Relaxed structures: HfSn3C4

In HfSn3C4, every Sn atom was replaced by Ti, Zr, Nb or W. Each began in the structure of HfSn3C4, and the atoms and the lattice relaxed within its symmetry.

HfZr3C4 (P-43m), relaxed in PBE (GPAW):
{"group": "P-43m", "cell": {"a": 5.074}, "sites": [["C", "4e", 0.249, 0.249, 0.249], ["Hf", "1a", 0, 0, 0], ["Zr", "3c", 0, 0.5, 0.5]]}

HfZr3C4 (P-43m), held on the lattice of HfSn3C4, relaxed in PBE (GPAW):
{"group": "P-43m", "cell": {"a": 5.081}, "sites": [["C", "4e", 0.249, 0.249, 0.249], ["Hf", "1a", 0, 0, 0], ["Zr", "3c", 0, 0.5, 0.5]]}
